Relaxed structures: Mn2MoN

The crystal structure of Mn2MoN was changed from P-6m2 to R-3m or R3m. The composition was held, and the atoms and the lattice relaxed within each structure's symmetry.

Mn2MoN (P-6m2), spin-polarized, relaxed in PBEsol (our DFT code):
{"group": "P-6m2", "cell": {"a": 2.657, "c": 6.735}, "sites": [["Mn", "2i", "2/3", "1/3", 0.3198], ["Mo", "1a", 0, 0, 0], ["N", "1b", 0, 0, 0.5]]}

Mn2MoN (P-6m2), spin-polarized, relaxed in N12 (VASP):
{"group": "P-6m2", "cell": {"a": 2.663, "c": 6.726}, "sites": [["Mn", "2i", "2/3", "1/3", 0.3203], ["Mo", "1a", 0, 0, 0], ["N", "1b", 0, 0, 0.5]]}

Mn2MoN (R-3m), spin-polarized, not the ground state, relaxed in N12 (VASP):
{"group": "R-3m", "cell": {"a": 2.738, "c": 19.833}, "sites": [["Mn", "6c", 0, 0, 0.2211], ["Mo", "3a", 0, 0, 0], ["N", "3b", 0, 0, 0.5]]}

Mn2MoN (R3m), spin-polarized, relaxed in N12 (VASP):
{"group": "R3m", "cell": {"a": 2.652, "c": 20.568}, "sites": [["Mn", "3a", 0, 0, 0.0018], ["Mn", "3a", 0, 0, 0.1196], ["Mo", "3a", 0, 0, 0.5598], ["N", "3a", 0, 0, 0.3954]]}
